CeTiS4 (R-3m)

This crystal was built from CeZrS4 (R-3m; itself made from CeO2 by substitution) by replacing Zr by Ti.

PBEsol: plane-wave DFT, gave the structure
MACE-MPA-0: machine-learned potential, relaxed for itself

Computing times, on virtual CPUs of a shared Intel Xeon (Granite Rapids) server
Method | k-points | One run
PBEsol | 9×9×9 | 3.1 min on 1 CPU
HSE03 | 5×5×5 | 1.8 min on 8 CPUs
MACE-MPA-0 | n/a | under 1 s on 1 CPU
One run is the wall time to compute the 6-atom cell from scratch, at fixed geometry with those k-points, plus any analysis of its bands, orbitals and charges, which differs between methods.

A machine-learned potential finds that this structure, once disturbed, distorts and gains at least 80 meV per atom. The density of states is a broadened average over interpolated bands, and can be 20% or more from the value at the Fermi level itself. The orbitals' densities at the program's own Fermi level add up to more than the PBEsol density of states. Two such values in three are over 10% too low, and some by half. The formation energy's elemental references include the S8 molecule. Bulk CeTiS4 was computed with parallel spins. At its relaxed geometry under PBEsol, the lower of two antiparallel starts ends within 15 meV per magnetic atom, so the true order is left open.

Trigonal, R-3m (No. 166, hexagonal axes), with a = 4.523 Å, c = 19.834 Å
S 6c (0, 0, 0.3807), 6c (0, 0, 0.1511)
Ti 3b (0, 0, 1/2)
Ce 3a (0, 0, 0)

At 0 K, MACE-MPA-0 finds a vibration that is very soft or unstable.

Formation energy (eV/atom): PBEsol gives −1.417, MACE-MPA-0 gives −1.344
Spin moment per atom (μB): PBEsol gives 0.08
Volume per atom (Å³): PBEsol gives 19.52, MACE-MPA-0 gives 20.31
Bulk modulus (GPa): PBEsol gives 87, MACE-MPA-0 gives 82
Density of states at E_F (states/eV per atom): PBEsol gives 0.97
Shear modulus (GPa): PBEsol gives 31, MACE-MPA-0 gives 28
Debye temperature from elasticity (K): PBEsol gives 329, MACE-MPA-0 gives 314

It has no band gap in PBEsol, and the states at the Fermi level are mainly Ce f.